Orthorhombic NiSiP from first principles

This crystal was built from NiGeP (Pmn21) by replacing Ge by Si.

How was it computed?
The DFT code relaxed the cell in r2SCAN, with the DFT code's soft PAW datasets, plane waves to 500 eV, Gaussian smearing of 0.1 eV. A copy was also relaxed with the hybrid HSE06.

Computing times, on virtual CPUs of a shared AMD EPYC server
Method | k-points | One run
r2SCAN | 13×8×7 | 81 s on 1 CPU
r2SCAN+SOC | 13×8×7 | 96 s on 2 CPUs
HSE06 | 11×7×6 | 68 s on 4 CPUs
PBEsol+DMFT (w2dynamics) | 12×8×6 | not given
One run is the wall time to compute the 6-atom cell from scratch, at fixed geometry with those k-points, plus any analysis of its bands, orbitals and charges, which differs between methods. DMFT's k-points and times are for primitive cells, which can have fewer atoms, and one run covers its bands and all the iterations of its loop.

The properties listed below are for a state with no moment on Ni. The formation energy's elemental references include orthorhombic P. The plasma energy is the unscreened one, from the bands' slopes on the Fermi surface, which was sampled on a fine grid of its own, and not on the k-mesh. It is not the plasmon's energy, which is shifted by transitions between bands. Among metals that have been measured, Drude fits to optical data mostly come within 10% of such values for simple and noble metals. They are up to about 40% lower for transition metals and their compounds, and lower still for strongly correlated ones. The mean over directions is a root mean square. The resistivity is only the part that phonons cause in a perfect, ordered crystal, by the Boltzmann equation with harmonic phonons and no thermal expansion. In tests, half of 74 compounds measured 1.1 to 2 times r2SCAN's value, or 1.2 to 2.1 times PBEsol's, in part from their defects. A quarter measured more, carbides often several times as much, and a few about a third less than was computed. The mean over directions is the inverse of the mean conductivity, and is near a polycrystal's value. HSE06 tends to make a metal's bands too wide and its moments too large, so a GGA is often nearer to measurement.

What does the calculation predict?
Formation energy (eV/atom): r2SCAN gives −0.312, HSE06 gives −0.365
Volume per atom (Å³): r2SCAN gives 13.48, HSE06 gives 13.23
Resistivity from phonons at 300 K (mean over directions), in μΩ cm: r2SCAN gives 41.7
Drude plasma energy (mean over directions), in eV: r2SCAN gives 4.16

It has no band gap in r2SCAN, and the states at the Fermi level are mainly P p and Ni d. It has none in HSE06 either. Dynamical mean-field theory (PBEsol+DMFT in w2dynamics; U = 8.5 eV and J = 0.93 eV on Ni d; a static U of 2 eV on P p) describes the paramagnet at 600 K. Such results depend on U and J, and some true Mott insulators stay metals. The paramagnet is a Fermi liquid. It has a mass enhancement of 1.1 and no large unscreened d moment.

What is known of its stability?
At 0 K, r2SCAN finds no imaginary vibration in a supercell of 96 atoms, though the machine-learned potential MACE-MPA-0 finds it unstable, with imaginary vibration in a supercell of 48 atoms (down to 49i cm⁻¹).

Where are the atoms?
The crystal is orthorhombic (Pmn21). Its primitive cell in JSON:
{"lattice_angstrom": [[2.8235, 0.0, 0.0], [0.0, 5.0529, 0.0], [0.0, 0.0, 5.6706]], "species": ["P", "P", "Ni", "Ni", "Si", "Si"], "fractional": [[0.0, 0.0768, 0.6323], [0.5, 0.9232, 0.1323], [0.0, 0.2378, 0.0027], [0.5, 0.7622, 0.5027], [0.0, 0.4262, 0.3757], [0.5, 0.5738, 0.8757]]}